Relaxed structures: CdZn2Se3

In CdZn2Se3, one Cd atom in 4 was replaced by Al, In or Sb. All runs used one cell of 24 atoms, in which the atoms and the lattice relaxed.

Al substituting for Cd in CdZn2Se3 (P3m1), 1 in 4, relaxed in PBEsol (VASP):
{"group": "P3m1", "cell": {"a": 8.159, "c": 10.079}, "sites": [["Al", "1a", 0, 0, 0.3343], ["Cd", "3d", 0.5034, 0.0067, 0.3242], ["Se", "1a", 0, 0, 0.0894], ["Se", "1b", "1/3", "2/3", 0.7373], ["Se", "1c", "2/3", "1/3", 0.4416], ["Se", "3d", 0.0031, 0.5016, 0.0655], ["Se", "3d", 0.1579, 0.3158, 0.4263], ["Se", "3d", 0.3302, 0.1651, 0.7541], ["Zn", "1b", "1/3", "2/3", 0.9827], ["Zn", "1c", "2/3", "1/3", 0.685], ["Zn", "3d", 0.1641, 0.3282, 0.6751], ["Zn", "3d", 0.3333, 0.1667, 0.998]]}

In substituting for Cd in CdZn2Se3 (P3m1), 1 in 4, relaxed in PBEsol (VASP):
{"group": "P3m1", "cell": {"a": 8.168, "c": 10.231}, "sites": [["Cd", "3d", 0.5012, 0.0024, 0.3252], ["In", "1a", 0, 0, 0.3284], ["Se", "1a", 0, 0, 0.0615], ["Se", "1b", "1/3", "2/3", 0.7541], ["Se", "1c", "2/3", "1/3", 0.4344], ["Se", "3d", 0.1687, 0.3374, 0.4381], ["Se", "3d", 0.3344, 0.1672, 0.7503], ["Se", "3d", 0.5002, 0.0004, 0.0687], ["Zn", "1b", "1/3", "2/3", 0.9934], ["Zn", "1c", "2/3", "1/3", 0.6737], ["Zn", "3d", 0.1671, 0.3342, 0.6792], ["Zn", "3d", 0.3356, 0.1678, 0.9901]]}

Sb substituting for Cd in CdZn2Se3 (P3m1), 1 in 4, spin-polarized, relaxed in PBEsol (VASP):
{"group": "P3m1", "cell": {"a": 8.115, "c": 10.382}, "sites": [["Cd", "3d", 0.0016, 0.5008, 0.3273], ["Sb", "1a", 0, 0, 0.3102], ["Se", "1a", 0, 0, 0.0308], ["Se", "1b", "1/3", "2/3", 0.7615], ["Se", "1c", "2/3", "1/3", 0.4315], ["Se", "3d", 0.1682, 0.3363, 0.4463], ["Se", "3d", 0.34, 0.17, 0.75], ["Se", "3d", 0.5004, 0.0008, 0.073], ["Zn", "1b", "1/3", "2/3", 0.9971], ["Zn", "1c", "2/3", "1/3", 0.6659], ["Zn", "3d", 0.1673, 0.3346, 0.6846], ["Zn", "3d", 0.3411, 0.1706, 0.9866]]}
